Relaxed structures: CsVF4

In CsVF4, a fraction x of the V atoms was replaced by Cr. Every composition used one cell of 18 atoms with 3 of these sites, and the atoms and the lattice relaxed.

CsCrF4 (P-62m), spin-polarized, relaxed in PBEsol:
{"group": "P-62m", "cell": {"a": 9.551, "c": 3.867}, "sites": [["Cr", "3f", 0, 0.2252, 0], ["Cs", "3g", 0, 0.5722, 0.5], ["F", "3f", 0, 0.8288, 0], ["F", "3g", 0, 0.2188, 0.5], ["F", "6j", 0.1606, 0.4401, 0]]}
